Relaxed structures: W3GeSi5

Films of W3GeSi5 with (001) faces were cut to different thicknesses. Each has the bulk's composition, and bare surfaces. Indices refer to the conventional cell of the ordered crystal (C2). On the hexagonal axes of the simpler crystal in which Si and Ge aren't told apart, (001) is of the type {0001}. The in-plane lattice was held at the bulk's, and all atoms relaxed.

W3GeSi5 (C2), relaxed in PBEsol (GPAW):
{"group": "C2", "cell": {"a": 4.62, "b": 7.989, "c": 6.641, "beta": 90.27}, "sites": [["Ge", "2a", 0, 0.8362, 0], ["Si", "2a", 0, 0.1647, 0], ["Si", "4c", 0.2456, 0.082, 0.6677], ["Si", "4c", 0.2491, 0.9193, 0.3378], ["W", "2a", 0, 0.4996, 0], ["W", "4c", 0.2476, 0.2486, 0.3357]]}

The (001) surface of W3GeSi5 (C2), 6.6 Å film, relaxed in PBEsol (GPAW):
9
Lattice="4.6147 -0.0001 0 -2.3012 3.9999 0 0 0 17.4819" pbc="T T F"
Si 0.061 1.405 6.397
Si 2.299 2.65 6.463
W 2.299 0.014 6.692
Ge 3.539 0.66 8.741
W 1.179 2.025 8.741
Si -1.195 3.398 8.741
W -1.134 2.057 10.789
Si 1.195 0.743 11.019
Si 1.159 3.303 11.085

The (001) surface of W3GeSi5 (C2), 13.3 Å film, relaxed in PBEsol (GPAW):
18
Lattice="4.6147 -0.0001 0 -2.3012 3.9999 0 0 0 24.1171" pbc="T T F"
Si 0.081 1.418 6.417
Si 2.276 2.653 6.486
W 2.292 0.019 6.717
Ge 3.542 0.702 8.732
Si -1.18 3.369 8.745
W 1.181 2.035 8.814
Si 1.158 0.681 10.948
W -1.126 2.052 10.99
Si 1.212 3.382 10.979
W 2.324 0.038 13.127
Si 0.035 1.348 13.138
Si 2.349 2.742 13.169
W 1.187 2.046 15.303
Ge 3.52 0.665 15.385
Si -1.147 3.428 15.372
W -1.125 2.089 17.4
Si 1.198 0.789 17.631
Si 1.174 3.308 17.7

The (001) surface of W3GeSi5 (C2), 19.9 Å film, relaxed in PBEsol (GPAW):
27
Lattice="4.6147 -0.0001 0 -2.3012 3.9999 0 0 0 30.7523" pbc="T T F"
Si 0.077 1.417 6.411
Si 2.273 2.652 6.479
W 2.29 0.018 6.728
Ge 3.548 0.708 8.73
Si -1.192 3.362 8.744
W 1.179 2.036 8.818
Si 1.165 0.676 10.95
W -1.128 2.053 10.996
Si 1.202 3.391 10.982
Si 0.048 1.361 13.139
W 2.324 0.041 13.166
Si 2.343 2.739 13.172
Ge 3.522 0.708 15.376
W 1.191 2.056 15.376
Si -1.132 3.399 15.376
Si 1.173 0.717 17.58
W -1.112 2.079 17.587
Si 1.223 3.393 17.614
W 2.339 0.067 19.757
Si 0.04 1.38 19.77
Si 2.374 2.766 19.803
W 1.202 2.076 21.934
Ge 3.534 0.685 22.022
Si -1.13 3.47 22.008
W -1.109 2.119 24.024
Si 1.214 0.821 24.273
Si 1.189 3.34 24.342
